Relaxed structures: Cu2CdSiTe4

In Cu2CdSiTe4, one Cd atom in 4 was replaced by Co, W or Pt. All runs used one cell of 32 atoms, in which the atoms and the lattice relaxed.

Cu2CdSiTe4 (I-42m), relaxed in HISS:
{"group": "I-42m", "cell": {"a": 6.135, "c": 11.879}, "sites": [["Cd", "2a", 0, 0, 0], ["Cu", "4d", 0, 0.5, 0.25], ["Si", "2b", 0, 0, 0.5], ["Te", "8i", 0.228, 0.228, 0.6317]]}

Co substituting for Cd in Cu2CdSiTe4 (I-42m), 1 in 4, spin-polarized, relaxed in r2SCAN:
{"group": "I-4m2", "cell": {"a": 8.616, "c": 23.702}, "sites": [["Cd", "2b", 0, 0, 0.5], ["Cd", "2c", 0, 0.5, 0.25], ["Cd", "2d", 0, 0.5, 0.75], ["Co", "2a", 0, 0, 0], ["Cu", "16j", 0.2446, 0.2479, 0.1235], ["Si", "4e", 0, 0, 0.2522], ["Si", "4f", 0, 0.5, 0.5007], ["Te", "8i", 0, 0.2281, 0.8163], ["Te", "8i", 0, 0.2332, 0.3192], ["Te", "8i", 0, 0.255, 0.062], ["Te", "8i", 0, 0.2703, 0.568]]}

Co substituting for Cd in Cu2CdSiTe4 (I-42m), 1 in 4, spin-polarized, relaxed in PBEsol:
{"group": "I-4m2", "cell": {"a": 8.527, "c": 23.451}, "sites": [["Cd", "2b", 0, 0, 0.5], ["Cd", "2c", 0, 0.5, 0.25], ["Cd", "2d", 0, 0.5, 0.75], ["Co", "2a", 0, 0, 0], ["Cu", "16j", 0.2434, 0.2471, 0.123], ["Si", "4e", 0, 0, 0.253], ["Si", "4f", 0, 0.5, 0.0004], ["Te", "8i", 0, 0.2292, 0.8167], ["Te", "8i", 0, 0.2361, 0.3207], ["Te", "8i", 0, 0.2467, 0.0612], ["Te", "8i", 0, 0.2695, 0.5684]]}

Co substituting for Cd in Cu2CdSiTe4 (I-42m), 1 in 4, spin-polarized, relaxed in HISS:
{"group": "I-4m2", "cell": {"a": 8.619, "c": 23.778}, "sites": [["Cd", "2b", 0, 0, 0.5], ["Cd", "2c", 0, 0.5, 0.25], ["Cd", "2d", 0, 0.5, 0.75], ["Co", "2a", 0, 0, 0], ["Cu", "16j", 0.2461, 0.2486, 0.1241], ["Si", "4e", 0, 0, 0.2514], ["Si", "4f", 0, 0.5, 0.501], ["Te", "8i", 0, 0.227, 0.8152], ["Te", "8i", 0, 0.2302, 0.3171], ["Te", "8i", 0, 0.2623, 0.062], ["Te", "8i", 0, 0.2715, 0.5666]]}

Co substituting for Cd in Cu2CdSiTe4 (I-42m), 1 in 4, spin-polarized, relaxed in HSE06:
{"group": "I-4m2", "cell": {"a": 8.652, "c": 23.831}, "sites": [["Cd", "2b", 0, 0, 0.5], ["Cd", "2c", 0, 0.5, 0.25], ["Cd", "2d", 0, 0.5, 0.75], ["Co", "2a", 0, 0, 0], ["Cu", "16j", 0.2456, 0.2484, 0.1239], ["Si", "4e", 0, 0, 0.2516], ["Si", "4f", 0, 0.5, 0.501], ["Te", "8i", 0, 0.2271, 0.8155], ["Te", "8i", 0, 0.2307, 0.3177], ["Te", "8i", 0, 0.2608, 0.062], ["Te", "8i", 0, 0.2713, 0.5671]]}

W substituting for Cd in Cu2CdSiTe4 (I-42m), 1 in 4, spin-polarized, relaxed in r2SCAN:
{"group": "I-4m2", "cell": {"a": 8.663, "c": 23.728}, "sites": [["Cd", "2b", 0, 0, 0.5], ["Cd", "2c", 0, 0.5, 0.25], ["Cd", "2d", 0, 0.5, 0.75], ["Cu", "16j", 0.2463, 0.2478, 0.8755], ["Si", "4e", 0, 0, 0.2529], ["Si", "4f", 0, 0.5, 0.0002], ["Te", "8i", 0, 0.2283, 0.8152], ["Te", "8i", 0, 0.2343, 0.3196], ["Te", "8i", 0, 0.2477, 0.0639], ["Te", "8i", 0, 0.2706, 0.5678], ["W", "2a", 0, 0, 0]]}

W substituting for Cd in Cu2CdSiTe4 (I-42m), 1 in 4, spin-polarized, relaxed in PBEsol:
{"group": "I-4m2", "cell": {"a": 8.586, "c": 23.542}, "sites": [["Cd", "2b", 0, 0, 0.5], ["Cd", "2c", 0, 0.5, 0.25], ["Cd", "2d", 0, 0.5, 0.75], ["Cu", "16j", 0.2461, 0.2484, 0.8753], ["Si", "4e", 0, 0, 0.2531], ["Si", "4f", 0, 0.5, 0.0009], ["Te", "8i", 0, 0.2298, 0.8158], ["Te", "8i", 0, 0.236, 0.3204], ["Te", "8i", 0, 0.245, 0.0648], ["Te", "8i", 0, 0.2696, 0.5681], ["W", "2a", 0, 0, 0]]}

Pt substituting for Cd in Cu2CdSiTe4 (I-42m), 1 in 4, relaxed in r2SCAN:
{"group": "I-4m2", "cell": {"a": 8.635, "c": 23.592}, "sites": [["Cd", "2b", 0, 0, 0.5], ["Cd", "2c", 0, 0.5, 0.25], ["Cd", "2d", 0, 0.5, 0.75], ["Cu", "16j", 0.243, 0.2483, 0.1228], ["Pt", "2a", 0, 0, 0], ["Si", "4e", 0, 0, 0.252], ["Si", "4f", 0, 0.5, 0], ["Te", "8i", 0, 0.2283, 0.8169], ["Te", "8i", 0, 0.2337, 0.3196], ["Te", "8i", 0, 0.2546, 0.0613], ["Te", "8i", 0, 0.2704, 0.5677]]}

Pt substituting for Cd in Cu2CdSiTe4 (I-42m), 1 in 4, relaxed in PBEsol:
{"group": "I-4m2", "cell": {"a": 8.534, "c": 23.554}, "sites": [["Cd", "2b", 0, 0, 0.5], ["Cd", "2c", 0, 0.5, 0.25], ["Cd", "2d", 0, 0.5, 0.75], ["Cu", "16j", 0.2444, 0.2482, 0.1232], ["Pt", "2a", 0, 0, 0], ["Si", "4e", 0, 0, 0.2518], ["Si", "4f", 0, 0.5, 0.0007], ["Te", "8i", 0, 0.2303, 0.8175], ["Te", "8i", 0, 0.235, 0.32], ["Te", "8i", 0, 0.2516, 0.0628], ["Te", "8i", 0, 0.2691, 0.5679]]}
